NaTi2VF11 (C2/m)

The starting structure is that of NaCuZr2F11 (P-1), with Cu replaced by V, and Zr replaced by Ti.

Method
VASP relaxed the atoms and the lattice in PBE+U, with PBE PAW potentials (F, Na_pv, Ti_pv, V_pv), a 520 eV cutoff, Gaussian smearing of 0.05 eV, U = 3.25 eV on V d and 5×5×5 k-points along the computed cell's own vectors. r2SCAN was run once at that geometry, with no U, from the same starting spins. The spins are collinear and spin–orbit coupling is left out, so no moment has an orbital part. An atom's moment is the part within a sphere round it, so the atoms' moments needn't add up to the cell's. In a test, such moments on V to Ni lay typically 0.2 to 0.4 μB from measured ordered moments.

Computing times, on virtual CPUs of a shared Intel Xeon server
Method | k-points | Work | Runs | Total CPU time
PBE+U (VASP) | 5×5×5 | 1 cell of 15 atoms, relaxed | 3 | 62 min
r2SCAN (VASP) | 5×5×5 | 1 cell of 15 atoms, fixed geometry | 1 | 87 min
A total includes any relaxation, mostly from another method's geometry, and further runs for band edges, spin states, other properties or references, whose cells and meshes can differ.

The PBE+U formation energy is against the pure elements, each relaxed by the same method but with no U on V. It includes the fitted corrections of Wang et al. (2021) that the Materials Project uses: −0.462 eV for each F and −1.700 eV for each V. In a test on known compounds, such values lay typically 0.05 eV per atom from measured enthalpies, and over 0.18 in one case of ten. It doesn't show whether the crystal is stable against other compounds.

Structure
The crystal is monoclinic, C2/m (No. 12), with a = 8.940 Å, b = 6.665 Å, c = 7.493 Å, β = 115.7°. These and the sites are of the conventional cell, and the computed one has 15 atoms.

Element | Site | Position | Spin moment in PBE+U (μB) | Spin moment in r2SCAN (μB)
F | 4i | 0.2791, 0, 0.1171 | 0.00 | 0.00
F | 8j | 0.0136, 0.2140, 0.3037 | 0.00 | 0.00
F | 4g | 0, 0.3345, 0 | 0.00 | 0.00
F | 4i | 0.2586, 0, 0.6501 | −0.01 | −0.01
F | 2d | 0, 1/2, 1/2 | 0.00 | 0.00
Na | 2a | 0, 0, 0 | 0.00 | 0.00
Ti | 4i | 0.5049, 0, 0.2343 | 0.10 | 0.16
V | 2c | 0, 0, 1/2 | 2.61 | 2.48

Results
Property | Method and value
Net spin moment of the 15-atom cell | PBE+U gives 3.00 μB, r2SCAN gives 3.00 μB
Formation energy | PBE+U gives −3.511 eV/atom
Volume | PBE+U gives 13.41 Å³ per atom

In PBE+U the state given has parallel spins, and a gap at the computed k-points. Its spins started with sizes of 0.6 μB on Ti and 3 μB on V. The crystal was relaxed from a start with parallel spins. No other order was tried, so the true one is left open. The relaxation kept the symmetry of the atoms and their starting spins. Any distortions of under 0.02 Å were then averaged out. The crystal started in the space group P-1 and ended in C2/m.